Relaxed structures: Zn2PN3

Biaxial strain was applied to Zn2PN3 in the (010) plane. Positive strain is tensile. The atoms and the rest of the lattice relaxed, so that the only stress is the imposed one.

Zn2PN3 (Cmc21), -2% biaxial strain in the (010) plane, relaxed in r2SCAN:
{"group": "Cmc2_1", "cell": {"a": 9.143, "b": 5.533, "c": 4.833}, "sites": [["N", "4a", 0, 0.3849, 0.6637], ["N", "8b", 0.1455, 0.1946, 0.0941], ["P", "4a", 0, 0.3403, 0.0116], ["Zn", "8b", 0.1638, 0.1558, 0.5036]]}

Zn2PN3 (Cmc21), -2% biaxial strain in the (010) plane, relaxed in PBEsol:
{"group": "Cmc2_1", "cell": {"a": 9.11, "b": 5.516, "c": 4.84}, "sites": [["N", "4a", 0, 0.3834, 0.6631], ["N", "8b", 0.1466, 0.1935, 0.0953], ["P", "4a", 0, 0.3398, 0.0118], ["Zn", "8b", 0.1634, 0.1559, 0.5026]]}

Zn2PN3 (Cmc21), -1% biaxial strain in the (010) plane, relaxed in r2SCAN:
{"group": "Cmc2_1", "cell": {"a": 9.236, "b": 5.489, "c": 4.882}, "sites": [["N", "4a", 0, 0.383, 0.6651], ["N", "8b", 0.145, 0.1952, 0.095], ["P", "4a", 0, 0.3402, 0.0122], ["Zn", "8b", 0.1644, 0.1576, 0.5017]]}

Zn2PN3 (Cmc21), -1% biaxial strain in the (010) plane, relaxed in PBEsol:
{"group": "Cmc2_1", "cell": {"a": 9.203, "b": 5.472, "c": 4.889}, "sites": [["N", "4a", 0, 0.3814, 0.6645], ["N", "8b", 0.146, 0.1941, 0.0962], ["P", "4a", 0, 0.3397, 0.0123], ["Zn", "8b", 0.164, 0.1578, 0.5007]]}

Zn2PN3 (Cmc21), +1% biaxial strain in the (010) plane, relaxed in r2SCAN:
{"group": "Cmc2_1", "cell": {"a": 9.422, "b": 5.408, "c": 4.98}, "sites": [["N", "4a", 0, 0.3793, 0.3321], ["N", "8b", 0.144, 0.1965, 0.9036], ["P", "4a", 0, 0.3401, 0.9865], ["Zn", "8b", 0.1655, 0.1608, 0.5017]]}

Zn2PN3 (Cmc21), +1% biaxial strain in the (010) plane, relaxed in PBEsol:
{"group": "Cmc2_1", "cell": {"a": 9.389, "b": 5.39, "c": 4.988}, "sites": [["N", "4a", 0, 0.3776, 0.3327], ["N", "8b", 0.145, 0.1954, 0.9024], ["P", "4a", 0, 0.3397, 0.9865], ["Zn", "8b", 0.1652, 0.1611, 0.5027]]}

Zn2PN3 (Cmc21), +2% biaxial strain in the (010) plane, relaxed in r2SCAN:
{"group": "Cmc2_1", "cell": {"a": 9.516, "b": 5.371, "c": 5.03}, "sites": [["N", "4a", 0, 0.3776, 0.3308], ["N", "8b", 0.1435, 0.1971, 0.9031], ["P", "4a", 0, 0.3401, 0.9857], ["Zn", "8b", 0.1659, 0.1622, 0.5033]]}

Zn2PN3 (Cmc21), +2% biaxial strain in the (010) plane, relaxed in PBEsol:
{"group": "Cmc2_1", "cell": {"a": 9.482, "b": 5.352, "c": 5.037}, "sites": [["N", "4a", 0, 0.3758, 0.3313], ["N", "8b", 0.1445, 0.1961, 0.9019], ["P", "4a", 0, 0.3398, 0.9858], ["Zn", "8b", 0.1657, 0.1625, 0.5042]]}

Zn2PN3 (Cmc21), +2% biaxial strain in the (010) plane, other dimensions held, relaxed in r2SCAN:
{"group": "Cmc2_1", "cell": {"a": 9.516, "b": 5.448, "c": 5.03}, "sites": [["N", "4a", 0, 0.38, 0.3307], ["N", "8b", 0.1434, 0.1971, 0.9038], ["P", "4a", 0, 0.3405, 0.9855], ["Zn", "8b", 0.1658, 0.1603, 0.5027]]}

Zn2PN3 (Cmc21), +2% biaxial strain in the (010) plane, other dimensions held, relaxed in PBEsol:
{"group": "Cmc2_1", "cell": {"a": 9.482, "b": 5.429, "c": 5.037}, "sites": [["N", "4a", 0, 0.3782, 0.3313], ["N", "8b", 0.1444, 0.1961, 0.9026], ["P", "4a", 0, 0.3402, 0.9856], ["Zn", "8b", 0.1655, 0.1606, 0.5036]]}
